Relaxed structures: Ga2PAs

Films of Ga2PAs with (11-20) faces were cut to different thicknesses. Each has the bulk's composition, and bare surfaces. Indices refer to the conventional cell of the ordered crystal (R3m). On the cubic axes of the simpler crystal in which P and As aren't told apart, (11-20) is of the type {110}. The in-plane lattice was held at the bulk's, and all atoms relaxed.

Ga2PAs (R3m), relaxed in PBE (GPAW):
{"group": "R3m", "cell": {"a": 3.998, "c": 19.596}, "sites": [["As", "3a", 0, 0, 0.8752], ["Ga", "3a", 0, 0, 0.0024], ["Ga", "3a", 0, 0, 0.4976], ["P", "3a", 0, 0, 0.3749]]}

The (11-20) surface of Ga2PAs (R3m), 5.9 Å film, relaxed in r2SCAN (our DFT code):
12
Lattice="6.8095 0.0009 0 -2.2666 6.4147 0 0 0 16.9222" pbc="T T F"
As 1.155 3.983 6.218
P 5.675 0.815 6.345
Ga 1.333 6.312 6.821
Ga -0.998 3.078 6.873
Ga 6.586 0.109 8.461
As 2.111 0.911 8.461
Ga 2.113 3.373 8.461
P 4.387 4.122 8.461
Ga -0.998 3.078 10.049
Ga 1.333 6.312 10.101
P 5.675 0.815 10.577
As 1.155 3.983 10.704

The (11-20) surface of Ga2PAs (R3m), 5.9 Å film, relaxed in PBE (GPAW):
12
Lattice="6.9277 -0.0003 0 -2.3072 6.5294 0 0 0 16.9222" pbc="T T F"
As 1.182 4.048 6.174
P 5.78 0.823 6.303
Ga 1.356 6.422 6.801
Ga -1.012 3.132 6.852
Ga 6.687 0.117 8.461
As 2.14 0.933 8.461
Ga 2.137 3.443 8.461
P 4.457 4.198 8.461
Ga -1.012 3.132 10.07
Ga 1.356 6.422 10.121
P 5.78 0.823 10.619
As 1.182 4.048 10.748

The (11-20) surface of Ga2PAs (R3m), 7.8 Å film, relaxed in r2SCAN (our DFT code):
16
Lattice="6.8095 0.0009 0 -2.2666 6.4147 0 0 0 18.8832" pbc="T T F"
As 1.152 3.985 6.168
P 5.681 0.81 6.365
Ga 1.37 6.271 6.915
Ga -0.943 3.055 6.967
Ga 2.198 3.314 8.302
Ga 6.656 0.057 8.384
As 2.163 0.877 8.517
P 4.433 4.086 8.492
P 5.567 0.879 10.391
As 1.029 4.085 10.367
Ga 5.523 3.264 10.499
Ga 3.331 0.106 10.581
Ga -2.077 6.263 11.916
Ga 2.503 3.064 11.968
P 4.548 4.018 12.518
As 2.285 0.777 12.715

The (11-20) surface of Ga2PAs (R3m), 7.8 Å film, relaxed in PBE (GPAW):
16
Lattice="6.9277 -0.0003 0 -2.3072 6.5294 0 0 0 18.8832" pbc="T T F"
As 1.175 4.053 6.1
P 5.784 0.82 6.304
Ga -0.954 3.108 6.934
Ga 1.394 6.379 6.884
Ga 2.23 3.375 8.274
Ga 6.766 0.061 8.364
As 2.197 0.895 8.512
P 4.507 4.161 8.483
P 5.66 0.896 10.401
As 1.044 4.16 10.371
Ga 5.613 3.325 10.519
Ga 3.384 0.111 10.61
Ga -2.108 6.372 11.949
Ga 2.548 3.114 12
P 4.631 4.085 12.579
As 2.329 0.788 12.783

The (11-20) surface of Ga2PAs (R3m), 9.8 Å film, relaxed in r2SCAN (our DFT code):
20
Lattice="6.8095 0.0009 0 -2.2666 6.4147 0 0 0 20.8443" pbc="T T F"
As 1.185 3.956 6.19
P 5.715 0.792 6.376
Ga 1.398 6.254 6.875
Ga -0.922 3.039 6.961
Ga 6.667 0.053 8.423
As 2.169 0.87 8.441
Ga 2.205 3.305 8.353
P 4.442 4.083 8.477
Ga 3.37 0.08 10.422
P 5.608 0.852 10.422
Ga 5.547 3.245 10.422
As 1.073 4.052 10.422
Ga 6.667 0.053 12.421
As 2.169 0.87 12.403
P 4.442 4.083 12.367
Ga 2.205 3.305 12.491
Ga -0.922 3.039 13.884
Ga 1.398 6.254 13.969
P 5.715 0.792 14.468
As 1.185 3.956 14.655

The (11-20) surface of Ga2PAs (R3m), 9.8 Å film, relaxed in PBEsol (VASP):
20
Lattice="6.7976 0.0008 0 -2.2628 6.4039 0 0 0 20.8443" pbc="T T F"
As 1.189 3.94 6.18
P 5.715 0.787 6.377
Ga 1.404 6.237 6.892
Ga -0.914 3.03 6.986
Ga 6.647 0.057 8.43
As 2.16 0.871 8.444
Ga 2.195 3.306 8.352
P 4.428 4.081 8.484
Ga 3.364 0.083 10.422
P 5.595 0.854 10.422
Ga 5.53 3.241 10.422
As 1.067 4.044 10.422
Ga 6.647 0.057 12.414
As 2.16 0.871 12.4
P 4.428 4.081 12.36
Ga 2.195 3.306 12.492
Ga -0.914 3.03 13.858
Ga 1.404 6.237 13.952
P 5.715 0.787 14.467
As 1.189 3.94 14.664

The (11-20) surface of Ga2PAs (R3m), 9.8 Å film, relaxed in PBE (GPAW):
20
Lattice="6.9277 -0.0003 0 -2.3072 6.5294 0 0 0 20.8443" pbc="T T F"
As 1.211 4.021 6.108
P 5.821 0.801 6.3
Ga 1.423 6.361 6.822
Ga -0.933 3.091 6.911
Ga 2.236 3.368 8.313
Ga 6.777 0.057 8.388
As 2.202 0.888 8.409
P 4.515 4.158 8.447
Ga 3.426 0.081 10.422
P 5.703 0.868 10.422
Ga 5.642 3.304 10.422
As 1.09 4.123 10.422
As 2.202 0.888 12.435
P 4.515 4.158 12.397
Ga 6.777 0.057 12.456
Ga 2.236 3.368 12.531
Ga -0.933 3.091 13.934
Ga 1.423 6.361 14.023
P 5.821 0.801 14.544
As 1.211 4.021 14.736

The (11-20) surface of Ga2PAs (R3m), 11.8 Å film, relaxed in r2SCAN (our DFT code):
24
Lattice="6.8095 0.0009 0 -2.2666 6.4147 0 0 0 22.8054" pbc="T T F"
As 1.189 3.953 6.163
P 5.724 0.784 6.384
Ga 1.407 6.243 6.886
Ga -0.906 3.033 6.967
Ga 2.228 3.29 8.309
Ga 6.688 0.039 8.42
As 2.187 0.859 8.464
P 4.459 4.07 8.491
P 5.611 0.849 10.411
As 1.075 4.049 10.356
Ga 3.379 0.068 10.463
Ga 5.562 3.239 10.455
Ga 2.246 3.276 12.342
Ga 6.695 0.032 12.351
As 2.208 0.841 12.449
P 4.478 4.057 12.394
P 5.592 0.862 14.315
As 1.054 4.066 14.341
Ga 5.554 3.246 14.386
Ga 3.361 0.083 14.496
Ga -2.04 6.24 15.839
Ga 2.54 3.035 15.919
P 4.591 3.992 16.421
As 2.322 0.746 16.642

The (11-20) surface of Ga2PAs (R3m), 11.8 Å film, relaxed in PBEsol (VASP):
24
Lattice="6.7976 0.0008 0 -2.2628 6.4039 0 0 0 22.8054" pbc="T T F"
As 1.192 3.941 6.148
P 5.723 0.78 6.389
Ga 1.412 6.225 6.908
Ga -0.896 3.024 6.993
Ga 2.221 3.29 8.301
Ga 6.667 0.041 8.429
As 2.179 0.86 8.477
P 4.447 4.066 8.5
As 1.07 4.042 10.347
P 5.599 0.851 10.413
Ga 3.373 0.07 10.473
Ga 5.546 3.235 10.457
Ga 6.678 0.033 12.349
Ga 2.242 3.272 12.332
P 4.468 4.053 12.392
As 2.201 0.84 12.459
P 5.578 0.864 14.305
As 1.047 4.062 14.328
Ga 5.536 3.243 14.376
Ga 3.353 0.088 14.505
Ga -2.028 6.226 15.812
Ga 2.543 3.023 15.897
P 4.592 3.982 16.417
As 2.323 0.739 16.657

The (11-20) surface of Ga2PAs (R3m), 11.8 Å film, relaxed in PBE (GPAW):
24
Lattice="6.9277 -0.0003 0 -2.3072 6.5294 0 0 0 22.8054" pbc="T T F"
As 1.213 4.021 6.06
P 5.83 0.793 6.291
Ga 1.432 6.349 6.819
Ga -0.916 3.085 6.901
Ga 2.262 3.352 8.244
Ga 6.799 0.041 8.367
As 2.222 0.877 8.421
P 4.533 4.143 8.446
As 1.092 4.12 10.33
P 5.707 0.866 10.392
Ga 5.657 3.297 10.441
Ga 3.435 0.068 10.452
Ga 6.811 0.033 12.365
Ga 2.282 3.333 12.353
P 4.553 4.13 12.413
As 2.246 0.856 12.475
P 5.687 0.878 14.359
Ga 5.645 3.306 14.439
As 1.068 4.141 14.384
Ga 3.415 0.087 14.561
Ga -2.069 6.349 15.904
Ga 2.586 3.085 15.986
P 4.676 4.058 16.514
As 2.367 0.756 16.745
